Relaxed structures: GeSi3O8

In GeSi3O8, one Si atom in 6 (site 1 of 2) was replaced by B or Ga. All runs used one cell of 24 atoms, in which the atoms and the lattice relaxed.

B substituting for Si (site 1 of 2) in GeSi3O8 (P-4), 1 in 6, spin-polarized, relaxed in PBEsol (VASP):
24
Lattice="-4.861 4.8471 0 -4.8384 -4.8246 0 4.8497 -0.0113 7.3902" pbc="T T T"
O -3.636 -2.948 0.934
O -6.052 -1.865 0.934
O -1.109 -1.687 0.988
O -3.741 1.698 0.988
Si -4.844 -2.407 1.879
Si -4.855 2.429 1.93
O -4.382 -1.163 2.805
O -0.468 1.175 2.805
O -5.516 1.264 2.842
O -4.194 3.594 2.842
Si -4.969 0.023 3.75
Si 0.12 -0.011 3.75
O -1.166 -0.557 4.603
O -3.683 0.568 4.603
O 1.337 0.544 4.657
O -1.349 4.292 4.657
B 2.425 -0.006 5.398
Si -2.425 0.006 5.464
O -3.047 -1.222 6.346
O -1.803 1.234 6.346
O 1.854 -0.934 6.428
O 2.996 0.923 6.428
Ge 2.494 -2.318 7.349
Ge 2.356 2.307 7.349

Ga substituting for Si (site 1 of 2) in GeSi3O8 (P-4), 1 in 6, spin-polarized, relaxed in PBEsol (VASP):
24
Lattice="-5.0855 4.8888 0 -5.0332 -4.835 0 5.0593 -0.0269 7.6403" pbc="T T T"
Ge -2.537 -2.425 0.085
Ge -2.522 2.452 0.085
O -3.872 -3.088 0.991
O -6.221 -1.72 0.991
O -3.833 1.937 1.085
O -6.312 2.978 1.085
Si -5.046 -2.404 1.905
Si -5.072 2.458 2.002
O -4.394 -1.21 2.792
O -0.665 1.237 2.792
O 0.483 -1.182 2.921
O -5.542 1.209 2.921
Si -4.996 -0.061 3.786
Si -0.063 0.088 3.786
O -6.215 -0.696 4.624
O 1.156 0.723 4.624
O -1.276 -0.452 4.736
O -3.783 0.479 4.736
Ga 2.53 -0.013 5.481
Si -2.53 0.013 5.653
O -3.043 -1.234 6.571
O -2.016 1.261 6.571
O 1.861 -1.026 6.909
O 3.198 0.999 6.909
